Crystal record: Zr3RhNi2Ga3 (P-62m)

The starting structure is a calculated one from the Open Quantum Materials Database.

Method
We optimised the atoms and lattice with plane-wave r2SCAN in our DFT code, keeping the symmetry. We then ran the hybrid HSE06 (our DFT code) on the result. For comparison we relaxed it with PBEsol (our DFT code) and the machine-learned potential MACE-MPA-0.

Computing times, on virtual CPUs of a shared AMD EPYC server
Method | k-points | One run
r2SCAN (our DFT code) | 5×5×9 | 66 s on 1 CPU
r2SCAN (GPAW) | 5×5×9 | not given
PBEsol (our DFT code) | 5×5×9 | 39 s on 1 CPU
r2SCAN+rVV10 (our DFT code) | 5×5×9 | 50 s on 1 CPU
HSE06 (our DFT code) | 5×5×9 | 1.7 min on 6 CPUs
HISS (our DFT code) | 5×5×9 | 98 s on 6 CPUs
MACE-MPA-0 | n/a | under 1 s on 1 CPU
One run is the wall time to compute the 9-atom cell from scratch, at fixed geometry with those k-points, plus any analysis of its bands, orbitals and charges, which differs between methods.

The properties listed below are for a state with no moment on Ni. HSE06 tends to make a metal's bands too wide and its moments too large, so a GGA is often nearer to measurement. The density of states is a broadened average over interpolated bands, and can be 20% or more from the value at the Fermi level itself.

Structure
data_Zr3RhNi2Ga3
_symmetry_space_group_name_H-M 'P-62m'
_symmetry_Int_Tables_number 189
_cell_length_a 7.001
_cell_length_b 7.001
_cell_length_c 3.403
_cell_angle_alpha 90
_cell_angle_beta 90
_cell_angle_gamma 120
loop_
_atom_site_label
_atom_site_fract_x
_atom_site_fract_y
_atom_site_fract_z
Ni1 0.3333 0.6667 0.5
Ga1 0 0.7256 0.5
Zr1 0 0.4 0
Rh1 0 0 0

Properties
Property | r2SCAN | HSE06 | PBEsol | MACE-MPA-0
Formation energy (eV/atom) | −0.748 | n/a | −0.738 | −0.698
Volume per atom (Å³) | 16.05 | n/a | 15.74 | 16.31
Bulk modulus (GPa) | n/a | n/a | 160 | 148
Density of states at E_F (states/eV per atom) | 0.51 | 0.35 | 0.58 | n/a
Shear modulus (GPa) | n/a | n/a | 67 | 53
Debye temperature from elasticity (K) | n/a | n/a | 379 | 341
Highest phonon at Γ (cm⁻¹) | n/a | n/a | 243 | 219

It has no band gap in r2SCAN. It has none in HSE06 or HISS either.

Stability
At 0 K, PBEsol finds no imaginary vibration at the zone centre, though MACE-MPA-0 finds it unstable, with imaginary vibration in a supercell of 18 atoms (down to 45i cm⁻¹).